Zr3N2 (Immm)

The starting structure is a calculated one from the Open Quantum Materials Database.

Method
We optimised the atoms and lattice with plane-wave r2SCAN in our DFT code, keeping the symmetry. We then ran the hybrid HSE06 (our DFT code) on the result. For comparison we relaxed it with PBEsol (our DFT code) and the machine-learned potential PET-OMAD-S.

Computing times, on virtual CPUs of a shared AMD EPYC server
Method | k-points | One run
r2SCAN (our DFT code) | 11×11×11 | 49 s on 1 CPU
r2SCAN (VASP) | 11×11×11 | not given
PBEsol (our DFT code) | 11×11×11 | 38 s on 1 CPU
TM (VASP) | 11×11×11 | not given
r2SCAN+SOC (our DFT code) | 11×11×11 | 61 s on 2 CPUs
HSE06 (our DFT code) | 10×10×10 | 45 s on 6 CPUs
HISS (our DFT code) | 10×10×10 | 46 s on 6 CPUs
PET-OMAD-S | n/a | under 1 s on 1 CPU
One run is the wall time to compute the 5-atom cell from scratch, at fixed geometry with those k-points, plus any analysis of its bands, orbitals and charges, which differs between methods.

HSE06 tends to make a metal's bands too wide and its moments too large, so a GGA is often nearer to measurement. The density of states is a broadened average over interpolated bands, and can be 20% or more from the value at the Fermi level itself.

Structure
The crystal is orthorhombic (Immm). Its primitive cell in extended XYZ format, in Å:
5
Lattice="-3.283 0 0 0 4.5108 0 1.6415 -2.2554 -4.95" pbc="T T T"
N 0 2.255 -3.333
N -1.641 0 -1.617
Zr 0 0 0
Zr -1.641 2.255 -1.79
Zr 0 0 -3.16

Properties
Property | r2SCAN | HSE06 | PBEsol | PET-OMAD-S
Formation energy (eV/atom) | −1.608 | n/a | −1.614 | −1.686
Volume per atom (Å³) | 14.66 | n/a | 14.31 | 14.25
Bulk modulus (GPa) | n/a | n/a | 194 | 179
Density of states at E_F (states/eV per atom) | 0.40 | 0.33 | 0.42 | n/a
Shear modulus (GPa) | n/a | n/a | 115 | 94
Debye temperature from elasticity (K) | n/a | n/a | 552 | 500
Highest phonon at Γ (cm⁻¹) | n/a | n/a | 534 | 532

It has no band gap in r2SCAN, and the states at the Fermi level are mainly Zr d. It has none in HSE06 or HISS either.

Stability
At 0 K, PBEsol finds no imaginary vibration at the zone centre.